Computed properties of Nb5VC6 (P-3m1)

This crystal was modelled from Ta5VC6 (P-3m1; itself made from TaC by substitution) by replacing Ta by Nb.

Structure relaxed by r2SCAN in our DFT code. Also run on that structure: the hybrid HSE06 (our DFT code). Relaxed separately: PBEsol (our DFT code) and the machine-learned potential PET-OMat-S.

Computing times, on virtual CPUs of a shared AMD EPYC server
Method | k-points | One run
r2SCAN (our DFT code) | 11×11×2 | 32 s on 1 CPU
PBEsol (our DFT code) | 11×11×2 | 21 s on 1 CPU
r2SCAN-L (VASP) | 11×11×2 | not given
r2SCAN+rVV10 (our DFT code) | 11×11×2 | 25 s on 1 CPU
HSE06 (our DFT code) | 10×10×2 | 43 s on 4 CPUs
HSEsol (our DFT code) | 10×10×2 | 45 s on 4 CPUs
PET-OMat-S | n/a | under 1 s on 1 CPU
One run is the wall time to compute the 12-atom cell from scratch, at fixed geometry with those k-points, plus any analysis of its bands, orbitals and charges, which differs between methods.

The formation energy's elemental references include diamond-cubic C. HSE06 tends to make a metal's bands too wide and its moments too large, so a GGA is often nearer to measurement. The density of states is a broadened average over interpolated bands, and can be 20% or more from the value at the Fermi level itself.

The crystal is trigonal, P-3m1 (No. 164), with a = 3.138 Å, c = 15.312 Å. Its sites are C 2c (0, 0, 0.2558), 2d (2/3, 1/3, 0.0851), 2d (1/3, 2/3, 0.4250); V 1b (0, 0, 1/2); Nb 2d (2/3, 1/3, 0.3412), 2d (1/3, 2/3, 0.1697), 1a (0, 0, 0).

Property | r2SCAN | HSE06 | PBEsol | PET-OMat-S
Formation energy (eV/atom) | −0.652 | n/a | −0.594 | −0.492
Volume per atom (Å³) | 10.88 | n/a | 10.65 | 11.04
Bulk modulus (GPa) | n/a | n/a | 319 | 286
Density of states within 0.4 eV of E_F (states/eV per atom) | 0.39 | 0.32 | 0.40 | n/a
Shear modulus (GPa) | n/a | n/a | 212 | 164
Debye temperature from elasticity (K) | n/a | n/a | 790 | 701
Highest phonon at Γ (cm⁻¹) | n/a | n/a | 665 | 632

It has no band gap in r2SCAN, and the states at the Fermi level are mainly Nb d and V d. It has none in HSE06 or HSEsol either.

A sample of this composition has been made, with a cell that fits Fm-3m (Saito et al., 2024).

At 0 K, PBEsol in the program VASP finds no imaginary vibration at the zone centre.